CuSiF6 (P-31c)

This crystal was modelled from CuGeF6 (P-31c) by replacing Ge by Si.

Method
The geometry is from r2SCAN (our DFT code, 500 eV cutoff) under symmetry constraints. Values from PBEsol (our DFT code) and the machine-learned potential SevenNet-0 follow a separate relaxation.

Computing times, on virtual CPUs of a shared AMD EPYC server
Method | k-points | One run
r2SCAN (our DFT code) | 7×7×3 | 64 s on 1 CPU
r2SCAN (VASP) | 7×7×3 | not given
PBEsol (our DFT code) | 7×7×3 | 60 s on 1 CPU
r2SCAN (our DFT code, second run) | 7×7×3 | 52 s on 1 CPU
r2SCANh (VASP) | 4×4×2 | not given
SevenNet-0 | n/a | under 1 s on 1 CPU
PBEsol+DMFT (w2dynamics) | 8×8×4 | not given
One run is the wall time to compute the 16-atom cell from scratch, at fixed geometry with those k-points, plus any analysis of its bands, orbitals and charges, which differs between methods. DMFT's k-points and times are for primitive cells, which can have fewer atoms, and one run covers its bands and all the iterations of its loop.

A machine-learned potential finds that this structure, once disturbed, distorts and gains at least 12 meV per atom. r2SCAN often misses the gap of magnetic compounds like this one. Bulk CuSiF6 was computed with parallel spins. At its relaxed geometry under PBEsol, one antiparallel start ends about 20 meV per magnetic atom higher, and no other order was tried.

Structure
The crystal is trigonal (P-31c). Its primitive cell in extended XYZ format, in Å:
16
Lattice="4.7006 0 0 -2.3503 4.0709 0 0 0 8.762" pbc="T T T"
F -0.643 1.227 0.978
F 2.993 2.844 7.784
F 1.609 2.901 0.978
F 0.741 1.17 7.784
F -0.966 4.014 0.978
F 3.317 0.057 7.784
F 0.966 4.014 3.403
F 1.384 0.057 5.359
F 0.643 1.227 3.403
F 1.708 2.844 5.359
F -1.609 2.901 3.403
F 3.959 1.17 5.359
Cu 0 2.714 2.191
Cu 2.35 1.357 6.572
Si 0 0 0
Si 0 0 4.381

Stability
At 0 K, SevenNet-0 finds it unstable against strain.

Properties
Property | Method and value
Formation energy (eV/atom) | r2SCAN gives −2.746, PBEsol gives −2.484, SevenNet-0 gives −2.450
Spin moment per atom (μB) | r2SCAN gives 0.12, PBEsol gives 0.12
Volume per atom (Å³) | r2SCAN gives 10.48, PBEsol gives 10.62, SevenNet-0 gives 11.32

It has no band gap in r2SCAN. The hybrid HSE06 in our DFT code has no result, as its electronic state failed the program's own checks. The hybrid HSE06 in the program VASP has no result, as it failed a test of convergence. Dynamical mean-field theory (PBEsol+DMFT in w2dynamics; U = 9.4 eV and J = 0.98 eV on Cu d; a static U of 12 eV on F p) describes the paramagnet at 600 K. Such results depend on U and J, and a gap is typically 0.6 eV off. The paramagnet is an insulator, whose states are 75% Cu d just below the gap and 96% just above. It has a gap of about 6.8 eV and unscreened d moments of up to 1.0 μB.